Relaxed structures: Cd8S2Se5Te

In Cd8S2Se5Te, one S atom in 4 (site 2 of 2) was replaced by N or Cl. All runs used one cell of 32 atoms, in which the atoms and the lattice relaxed.

Cd8S2Se5Te (Cm), relaxed in r2SCAN:
{"group": "Cm", "cell": {"a": 29.219, "b": 4.331, "c": 7.508, "beta": 104.89}, "sites": [["Cd", "2a", 0.0022, 0.5, 0.1777], ["Cd", "2a", 0.0094, 0, 0.6663], ["Cd", "2a", 0.1244, 0, 0.4453], ["Cd", "2a", 0.128, 0.5, 0.9722], ["Cd", "2a", 0.2457, 0.5, 0.4132], ["Cd", "2a", 0.2473, 0, 0.9128], ["Cd", "2a", 0.3717, 0, 0.7174], ["Cd", "2a", 0.372, 0.5, 0.1953], ["S", "2a", 0.0333, 0, 0.36], ["S", "2a", 0.1547, 0.5, 0.3248], ["Se", "2a", 0.0343, 0.5, 0.8742], ["Se", "2a", 0.1537, 0, 0.8155], ["Se", "2a", 0.2778, 0, 0.6103], ["Se", "2a", 0.2779, 0.5, 0.1117], ["Se", "2a", 0.4072, 0, 0.0771], ["Te", "2a", 0.4094, 0.5, 0.5745]]}

N substituting for S (site 2 of 2) in Cd8S2Se5Te (Cm), 1 in 4, relaxed in r2SCAN:
32
Lattice="0.0007 8.4217 0.0004 -1.9218 4.211 7.2414 14.5895 -2.1043 -0.0033" pbc="T T T"
S 10.07 0.003 0.127
N 10.064 4.209 0.09
Se 6.402 2.156 0.414
Se 6.427 6.266 0.418
Cd 14.118 0 1.245
Cd 10.512 2.386 1.226
Cd 10.499 6.039 1.222
Cd 14.236 4.215 1.258
Se 2.177 2.096 1.87
Se 2.251 6.326 1.885
S 12.994 2.134 2.094
S 12.982 6.291 2.086
Cd 6.654 2.077 3.047
Cd 6.645 6.345 3.054
Cd 2.923 4.194 3.288
Cd 2.953 8.439 3.313
Se 9.199 2.046 3.646
Se 9.195 6.375 3.649
Se 5.429 4.207 4.054
Se 5.437 8.426 4.143
Cd 12.952 2.092 4.622
Cd 12.914 6.334 4.611
Cd 9.386 4.209 5.153
Te 1.137 4.208 5.436
Te 1.103 8.425 5.409
Cd 9.273 8.424 5.466
Se 11.982 4.209 5.838
Se 11.952 8.428 5.864
Cd 5.708 4.217 6.708
Cd 6.045 8.415 6.812
Cd 1.932 6.338 7.088
Cd 1.967 10.505 7.074

N substituting for S (site 2 of 2) in Cd8S2Se5Te (Cm), 1 in 4, relaxed in PBEsol:
32
Lattice="0.0005 8.344 0.0001 -1.904 4.1719 7.1675 14.4657 -2.0853 0.0001" pbc="T T T"
S 9.983 0.003 0.134
N 9.978 4.17 0.096
Se 6.344 2.14 0.408
Se 6.368 6.206 0.412
Cd 14.002 0 1.236
Cd 10.424 2.358 1.218
Cd 14.115 4.175 1.246
Cd 10.411 5.988 1.214
Se 2.156 2.076 1.855
Se 2.228 6.268 1.87
S 12.883 2.114 2.07
S 12.87 6.233 2.061
Cd 6.603 2.055 3.018
Cd 6.594 6.289 3.024
Cd 2.903 4.155 3.259
Cd 2.93 8.361 3.285
Se 9.129 2.021 3.611
Se 9.125 6.322 3.614
Se 5.388 4.168 4.015
Se 5.391 8.348 4.108
Cd 12.855 2.076 4.576
Cd 12.814 6.273 4.564
Cd 9.297 4.17 5.102
Te 1.124 4.168 5.38
Te 1.088 8.346 5.353
Cd 9.195 8.345 5.413
Se 11.874 4.169 5.778
Se 11.85 8.351 5.801
Cd 5.661 4.178 6.645
Cd 5.992 8.338 6.747
Cd 1.913 6.279 7.013
Cd 1.947 10.406 7

N substituting for S (site 2 of 2) in Cd8S2Se5Te (Cm), 1 in 4, relaxed in HSE06:
32
Lattice="0.0022 8.3968 0.0012 -1.93 4.1989 7.2795 14.6208 -2.0954 -0.0131" pbc="T T T"
S 10.088 0.005 0.102
N 10.087 4.199 0.079
Se 6.416 2.15 0.423
Se 6.44 6.252 0.428
Cd 14.139 0.003 1.231
Cd 10.523 2.383 1.226
Cd 14.257 4.205 1.242
Cd 10.514 6.02 1.223
Se 2.179 2.089 1.878
Se 2.248 6.31 1.893
S 13.022 2.131 2.098
S 13.011 6.275 2.092
Cd 6.671 2.072 3.063
Cd 6.664 6.328 3.07
Cd 2.934 4.183 3.297
Cd 2.972 8.414 3.325
Se 9.216 2.041 3.659
Se 9.213 6.36 3.663
Se 5.433 4.197 4.074
Se 5.448 8.403 4.166
Cd 12.966 2.089 4.624
Cd 12.937 6.318 4.615
Cd 9.404 4.199 5.171
Te 1.112 8.401 5.431
Te 1.138 4.194 5.455
Cd 9.285 8.4 5.497
Se 12.011 4.2 5.857
Se 11.982 8.405 5.881
Cd 5.719 4.206 6.727
Cd 6.062 8.394 6.841
Cd 1.977 10.474 7.141
Cd 1.942 6.318 7.152

Cl substituting for S (site 2 of 2) in Cd8S2Se5Te (Cm), 1 in 4, relaxed in r2SCAN:
32
Lattice="0.0015 8.7347 0.0009 -1.9223 4.3678 7.2933 14.7143 -2.1812 0.0279" pbc="T T T"
S 10.119 0.002 0.107
Cl 10.115 4.374 0.115
Se 6.438 2.163 0.416
Se 6.437 6.576 0.418
Cd 14.345 0 1.304
Cd 14.307 4.367 1.305
Cd 10.725 2.013 1.579
Cd 10.732 6.727 1.58
Se 2.235 2.184 1.926
Se 2.207 6.551 1.918
S 13.187 2.178 2.181
S 13.194 6.556 2.185
Cd 6.599 2.213 3.061
Cd 6.604 6.523 3.063
Cd 2.875 4.373 3.279
Cd 2.893 8.73 3.27
Se 9.172 2.228 3.739
Se 9.175 6.515 3.738
Se 5.47 8.734 4.011
Se 5.431 4.37 4.053
Cd 13.23 2.181 4.77
Cd 13.253 6.555 4.774
Cd 9.673 8.738 5.08
Cd 9.655 4.373 5.28
Te 1.231 4.367 5.528
Te 1.26 8.74 5.533
Se 12.207 4.371 5.91
Se 12.163 8.732 5.905
Cd 5.452 8.738 6.641
Cd 5.708 4.37 6.702
Cd 1.901 6.545 7.117
Cd 1.9 10.93 7.126

Cl substituting for S (site 2 of 2) in Cd8S2Se5Te (Cm), 1 in 4, relaxed in PBEsol:
32
Lattice="0.0028 8.6529 0.0019 -1.9024 4.3274 7.2263 14.586 -2.1586 0.0325" pbc="T T T"
S 10.03 0.005 0.109
Cl 10.027 4.33 0.12
Se 6.375 2.141 0.414
Se 6.375 6.517 0.416
Cd 14.221 0.002 1.297
Cd 14.185 4.327 1.297
Cd 10.632 2.001 1.564
Cd 10.641 6.668 1.571
Se 2.214 2.164 1.913
Se 2.188 6.492 1.906
S 13.076 2.159 2.161
S 13.084 6.496 2.166
Cd 6.546 2.195 3.036
Cd 6.551 6.462 3.037
Cd 2.876 8.649 3.248
Cd 2.853 4.333 3.255
Se 9.094 2.213 3.71
Se 9.098 6.452 3.71
Se 5.385 4.33 4.021
Se 5.427 8.654 3.977
Cd 13.118 2.16 4.722
Cd 13.139 6.497 4.728
Cd 9.588 8.658 5.044
Cd 9.578 4.333 5.241
Te 1.218 4.327 5.478
Te 1.246 8.66 5.481
Se 12.111 4.331 5.86
Se 12.064 8.652 5.855
Cd 5.662 4.33 6.647
Cd 5.415 8.656 6.587
Cd 1.882 6.486 7.052
Cd 1.883 10.827 7.061

Cl substituting for S (site 2 of 2) in Cd8S2Se5Te (Cm), 1 in 4, relaxed in HSE06:
32
Lattice="0.0007 8.7557 -0.0006 -1.9307 4.3772 7.3128 14.723 -2.1877 0.0145" pbc="T T T"
S 10.136 -0.002 0.099
Cl 10.121 4.381 0.099
Se 6.438 2.164 0.411
Se 6.433 6.594 0.412
Cd 14.349 0.004 1.288
Cd 14.308 4.38 1.29
Cd 10.728 2.014 1.573
Cd 10.735 6.737 1.572
Se 2.237 2.191 1.929
Se 2.209 6.564 1.923
S 13.195 2.185 2.181
S 13.202 6.577 2.185
Cd 6.605 2.217 3.063
Cd 6.609 6.54 3.062
Cd 2.879 4.382 3.289
Cd 2.882 8.75 3.274
Se 9.181 2.224 3.741
Se 9.184 6.531 3.738
Se 5.462 8.755 4.011
Se 5.439 4.38 4.059
Cd 13.238 2.19 4.773
Cd 13.259 6.571 4.778
Cd 9.676 8.754 5.086
Cd 9.649 4.378 5.277
Te 1.233 4.375 5.539
Te 1.261 8.756 5.549
Se 12.208 4.383 5.911
Se 12.174 8.756 5.906
Cd 5.408 8.757 6.641
Cd 5.709 4.376 6.715
Cd 1.888 6.554 7.13
Cd 1.882 10.955 7.138
